Relaxed structures: CoCu5Sn6

In CoCu5Sn6, one Cu atom in 20 (site 1 of 3) was replaced by Li or Mn. All runs used one cell of 48 atoms, in which the atoms and the lattice relaxed.

CoCu5Sn6 (R-3), relaxed in r2SCAN:
{"group": "R-3", "cell": {"a": 7.074, "c": 15.129}, "sites": [["Co", "3b", 0, 0, 0.5], ["Cu", "3a", 0, 0, 0], ["Cu", "6c", 0, 0, 0.1662], ["Cu", "6c", 0, 0, 0.3298], ["Sn", "18f", 0.0012, 0.6786, 0.5798]]}

CoCu5Sn6 (R-3), relaxed in PBEsol:
{"group": "R-3", "cell": {"a": 7.036, "c": 15.04}, "sites": [["Co", "3b", 0, 0, 0.5], ["Cu", "3a", 0, 0, 0], ["Cu", "6c", 0, 0, 0.1662], ["Cu", "6c", 0, 0, 0.3298], ["Sn", "18f", 0.0013, 0.6784, 0.5803]]}

CoCu5Sn6 (R-3), relaxed in r2SCAN+rVV10:
{"group": "R-3", "cell": {"a": 7.041, "c": 15.06}, "sites": [["Co", "3b", 0, 0, 0.5], ["Cu", "3a", 0, 0, 0], ["Cu", "6c", 0, 0, 0.1662], ["Cu", "6c", 0, 0, 0.3299], ["Sn", "18f", 0.0012, 0.6782, 0.58]]}

CoCu5Sn6 (R-3), relaxed in HSE06:
{"group": "R-3", "cell": {"a": 7.085, "c": 15.245}, "sites": [["Co", "3b", 0, 0, 0.5], ["Cu", "3a", 0, 0, 0], ["Cu", "6c", 0, 0, 0.1661], ["Cu", "6c", 0, 0, 0.3292], ["Sn", "18f", 0.0017, 0.6808, 0.5791]]}

Li substituting for Cu (site 1 of 3) in CoCu5Sn6 (R-3), 1 in 20, relaxed in r2SCAN:
{"group": "R3", "cell": {"a": 14.161, "c": 15.162}, "sites": [["Co", "3a", 0, 0, 0.5014], ["Co", "9b", 0.0017, 0.5022, 0.499], ["Cu", "3a", 0, 0, 0.1662], ["Cu", "3a", 0, 0, 0.6708], ["Cu", "3a", 0, 0, 0.8338], ["Cu", "3a", 0, 0, 0.9991], ["Cu", "9b", 0.0001, 0.5002, 0.8338], ["Cu", "9b", 0.003, 0.5009, 0.0002], ["Cu", "9b", 0.1661, 0.3347, 0.5001], ["Cu", "9b", 0.1667, 0.3337, 0.6632], ["Cu", "9b", 0.1674, 0.8314, 0.0031], ["Li", "3a", 0, 0, 0.3312], ["Sn", "9b", 0.0009, 0.8382, 0.4242], ["Sn", "9b", 0.0042, 0.832, 0.7527], ["Sn", "9b", 0.0045, 0.6709, 0.912], ["Sn", "9b", 0.0064, 0.3337, 0.7542], ["Sn", "9b", 0.0074, 0.1729, 0.9134], ["Sn", "9b", 0.1619, 0.0011, 0.5803], ["Sn", "9b", 0.1653, 0.4923, 0.9094], ["Sn", "9b", 0.1673, 0.6722, 0.7535]]}

Li substituting for Cu (site 1 of 3) in CoCu5Sn6 (R-3), 1 in 20, relaxed in PBEsol:
{"group": "R3", "cell": {"a": 14.083, "c": 15.062}, "sites": [["Co", "3a", 0, 0, 0.5014], ["Co", "9b", 0.0015, 0.5018, 0.4991], ["Cu", "3a", 0, 0, 0.1663], ["Cu", "3a", 0, 0, 0.6708], ["Cu", "3a", 0, 0, 0.8338], ["Cu", "3a", 0, 0, 0.9992], ["Cu", "9b", 0, 0.5002, 0.8338], ["Cu", "9b", 0.0027, 0.5009, 0.0002], ["Cu", "9b", 0.1663, 0.3345, 0.5], ["Cu", "9b", 0.1666, 0.3336, 0.6632], ["Cu", "9b", 0.1672, 0.8317, 0.0033], ["Li", "3a", 0, 0, 0.3309], ["Sn", "9b", 0.0009, 0.8386, 0.4229], ["Sn", "9b", 0.0041, 0.832, 0.7523], ["Sn", "9b", 0.0048, 0.671, 0.9127], ["Sn", "9b", 0.0059, 0.3335, 0.7536], ["Sn", "9b", 0.007, 0.1726, 0.9139], ["Sn", "9b", 0.1621, 0.0011, 0.5807], ["Sn", "9b", 0.1655, 0.4928, 0.9104], ["Sn", "9b", 0.1673, 0.6722, 0.7531]]}

Li substituting for Cu (site 1 of 3) in CoCu5Sn6 (R-3), 1 in 20, relaxed in r2SCAN+rVV10:
{"group": "R3", "cell": {"a": 14.093, "c": 15.091}, "sites": [["Co", "3a", 0, 0, 0.5013], ["Co", "9b", 0.0016, 0.502, 0.4991], ["Cu", "3a", 0, 0, 0.1664], ["Cu", "3a", 0, 0, 0.6707], ["Cu", "3a", 0, 0, 0.8338], ["Cu", "3a", 0, 0, 0.9992], ["Cu", "9b", 0, 0.5001, 0.8337], ["Cu", "9b", 0.0028, 0.5009, 0.0002], ["Cu", "9b", 0.1662, 0.3347, 0.5001], ["Cu", "9b", 0.1666, 0.3337, 0.6633], ["Cu", "9b", 0.1673, 0.8315, 0.0031], ["Li", "3a", 0, 0, 0.3312], ["Sn", "9b", 0.001, 0.8383, 0.4236], ["Sn", "9b", 0.004, 0.832, 0.7525], ["Sn", "9b", 0.0045, 0.6708, 0.9124], ["Sn", "9b", 0.0061, 0.3336, 0.7539], ["Sn", "9b", 0.0071, 0.1726, 0.9137], ["Sn", "9b", 0.1621, 0.0011, 0.5805], ["Sn", "9b", 0.1654, 0.4927, 0.9099], ["Sn", "9b", 0.1673, 0.672, 0.7533]]}

Li substituting for Cu (site 1 of 3) in CoCu5Sn6 (R-3), 1 in 20, relaxed in HSE06:
{"group": "R3", "cell": {"a": 14.185, "c": 15.264}, "sites": [["Co", "3a", 0, 0, 0.5005], ["Co", "9b", 0.0018, 0.5028, 0.499], ["Cu", "3a", 0, 0, 0.1673], ["Cu", "3a", 0, 0, 0.6713], ["Cu", "3a", 0, 0, 0.834], ["Cu", "3a", 0, 0, 0.9994], ["Cu", "9b", 0.0002, 0.5001, 0.8338], ["Cu", "9b", 0.0031, 0.5004, 0.0002], ["Cu", "9b", 0.1657, 0.3346, 0.4999], ["Cu", "9b", 0.1668, 0.3339, 0.6627], ["Cu", "9b", 0.167, 0.8313, 0.0036], ["Li", "3a", 0, 0, 0.3313], ["Sn", "9b", 0.001, 0.839, 0.4244], ["Sn", "9b", 0.0048, 0.8316, 0.753], ["Sn", "9b", 0.005, 0.6713, 0.9112], ["Sn", "9b", 0.008, 0.3339, 0.7552], ["Sn", "9b", 0.0086, 0.1739, 0.9127], ["Sn", "9b", 0.1609, 0.0014, 0.5794], ["Sn", "9b", 0.1656, 0.4913, 0.909], ["Sn", "9b", 0.1678, 0.6732, 0.7546]]}

Mn substituting for Cu (site 1 of 3) in CoCu5Sn6 (R-3), 1 in 20, spin-polarized, relaxed in r2SCAN:
{"group": "R3", "cell": {"a": 14.178, "c": 15.155}, "sites": [["Co", "3a", 0, 0, 0.4985], ["Co", "9b", 0.0012, 0.5008, 0.4994], ["Cu", "3a", 0, 0, 0.1648], ["Cu", "3a", 0, 0, 0.6691], ["Cu", "3a", 0, 0, 0.8333], ["Cu", "3a", 0, 0, 0.9993], ["Cu", "9b", 0.0008, 0.5006, 0.9999], ["Cu", "9b", 0.0019, 0.5002, 0.8342], ["Cu", "9b", 0.0024, 0.5002, 0.6702], ["Cu", "9b", 0.1663, 0.8329, 0.663], ["Cu", "9b", 0.1669, 0.334, 0.4997], ["Mn", "3a", 0, 0, 0.3339], ["Sn", "9b", 0.0013, 0.3401, 0.4197], ["Sn", "9b", 0.005, 0.833, 0.7531], ["Sn", "9b", 0.0052, 0.1714, 0.9121], ["Sn", "9b", 0.0066, 0.6724, 0.9135], ["Sn", "9b", 0.1626, 0.0006, 0.5799], ["Sn", "9b", 0.1665, 0.1656, 0.4228], ["Sn", "9b", 0.1667, 0.4928, 0.9125], ["Sn", "9b", 0.168, 0.6737, 0.7537]]}

Mn substituting for Cu (site 1 of 3) in CoCu5Sn6 (R-3), 1 in 20, spin-polarized, relaxed in PBEsol:
{"group": "R3", "cell": {"a": 14.077, "c": 15.044}, "sites": [["Co", "3a", 0, 0, 0.4967], ["Co", "9b", 0.0003, 0.4992, 0.5002], ["Cu", "3a", 0, 0, 0.0003], ["Cu", "3a", 0, 0, 0.1662], ["Cu", "3a", 0, 0, 0.6692], ["Cu", "3a", 0, 0, 0.8336], ["Cu", "9b", 0.0003, 0.5012, 0.1659], ["Cu", "9b", 0.0007, 0.5006, 0.3296], ["Cu", "9b", 0.0018, 0.5002, 0.8342], ["Cu", "9b", 0.0033, 0.5007, 0.6703], ["Cu", "9b", 0.1671, 0.8326, 0.3329], ["Mn", "3a", 0, 0, 0.3343], ["Sn", "9b", 0.0013, 0.3395, 0.4194], ["Sn", "9b", 0.0041, 0.1707, 0.9128], ["Sn", "9b", 0.0058, 0.8334, 0.7533], ["Sn", "9b", 0.007, 0.6725, 0.914], ["Sn", "9b", 0.1609, 0.0003, 0.5791], ["Sn", "9b", 0.1643, 0.1633, 0.4191], ["Sn", "9b", 0.1685, 0.6741, 0.7533], ["Sn", "9b", 0.1688, 0.4959, 0.9157]]}

Mn substituting for Cu (site 1 of 3) in CoCu5Sn6 (R-3), 1 in 20, spin-polarized, relaxed in r2SCAN+rVV10:
{"group": "R3", "cell": {"a": 14.11, "c": 15.085}, "sites": [["Co", "3a", 0, 0, 0.4985], ["Co", "9b", 0.0012, 0.5007, 0.4995], ["Cu", "3a", 0, 0, 0.1649], ["Cu", "3a", 0, 0, 0.6691], ["Cu", "3a", 0, 0, 0.8333], ["Cu", "3a", 0, 0, 0.9994], ["Cu", "9b", 0, 0.5004, 0.3298], ["Cu", "9b", 0.0008, 0.5006, 0.9998], ["Cu", "9b", 0.002, 0.5002, 0.8342], ["Cu", "9b", 0.0023, 0.5003, 0.6701], ["Cu", "9b", 0.167, 0.334, 0.4997], ["Mn", "3a", 0, 0, 0.3339], ["Sn", "9b", 0.0012, 0.3398, 0.4196], ["Sn", "9b", 0.0049, 0.8329, 0.7529], ["Sn", "9b", 0.0051, 0.1712, 0.9124], ["Sn", "9b", 0.0063, 0.6722, 0.9136], ["Sn", "9b", 0.1626, 0.0006, 0.5801], ["Sn", "9b", 0.1664, 0.1656, 0.4225], ["Sn", "9b", 0.1668, 0.4931, 0.9129], ["Sn", "9b", 0.168, 0.6735, 0.7534]]}
